Computed properties of AgNb2B6 (P6/mmm)

AgNb2B6 was built from MgNb2B6 (P6/mmm) by replacing Mg by Ag.

VASP relaxed the cell in r2SCAN, with PBE PAW potentials (B, Nb_sv, Ag), a 520 eV cutoff, Gaussian smearing of 0.1 eV. A copy was also relaxed with PBEsol (Quantum ESPRESSO), the machine-learned potential PET-OMAD-S and LDA (ABINIT).

Computing times, on virtual CPUs of a shared AMD EPYC server
Method | k-points | One run
r2SCAN (VASP) | 7×7×9 | not given
PBEsol (Quantum ESPRESSO) | 7×7×9 | 2.5 min on 2 CPUs
LDA (ABINIT) | 7×7×9 | not given
PET-OMAD-S | n/a | under 1 s on 1 CPU
PBEsol+DMFT (w2dynamics) | 16×12×12 | not given
One run is the wall time to compute the 9-atom cell from scratch, at fixed geometry with those k-points, plus any analysis of its bands, orbitals and charges, which differs between methods. DMFT's k-points and times are for primitive cells, which can have fewer atoms, and one run covers its bands and all the iterations of its loop.

The density of states is a broadened average over interpolated bands, and can be 20% or more from the value at the Fermi level itself.

data_AgNb2B6
_symmetry_space_group_name_H-M 'P6/mmm'
_symmetry_Int_Tables_number 191
_cell_length_a 5.359
_cell_length_b 5.359
_cell_length_c 3.469
_cell_angle_alpha 90
_cell_angle_beta 90
_cell_angle_gamma 120
loop_
_atom_site_label
_atom_site_fract_x
_atom_site_fract_y
_atom_site_fract_z
B1 0 0.3365 0.5
Ag1 0 0 0
Nb1 0.3333 0.6667 0

Property | Method and value
Formation energy (eV/atom) | r2SCAN gives −0.227, PBEsol gives −0.261, PET-OMAD-S gives −0.268, LDA gives −0.255
Volume per atom (Å³) | r2SCAN gives 9.59, PBEsol gives 9.40, PET-OMAD-S gives 9.42, LDA gives 9.22
Bulk modulus (GPa) | PBEsol gives 258, PET-OMAD-S gives 237
Density of states at E_F (states/eV per atom) | r2SCAN gives 0.31, PBEsol gives 0.33, LDA gives 0.33
Shear modulus (GPa) | PBEsol gives 142, PET-OMAD-S gives 122
Debye temperature from elasticity (K) | PBEsol gives 706, PET-OMAD-S gives 655

It has no band gap in r2SCAN, and the states at the Fermi level are mainly Nb d and B p. Dynamical mean-field theory (PBEsol+DMFT in w2dynamics; U = 3 eV and J = 0.48 eV on Nb d) describes the paramagnet at 600 K. Such results depend on U and J. The paramagnet is a Fermi liquid. It has a mass enhancement of 1.1 and no large unscreened d moment.

At 0 K, PBEsol finds it unstable, with imaginary vibration in a supercell of 18 atoms (down to 41i cm⁻¹), though PBEsol in the program VASP finds no imaginary vibration at the zone centre.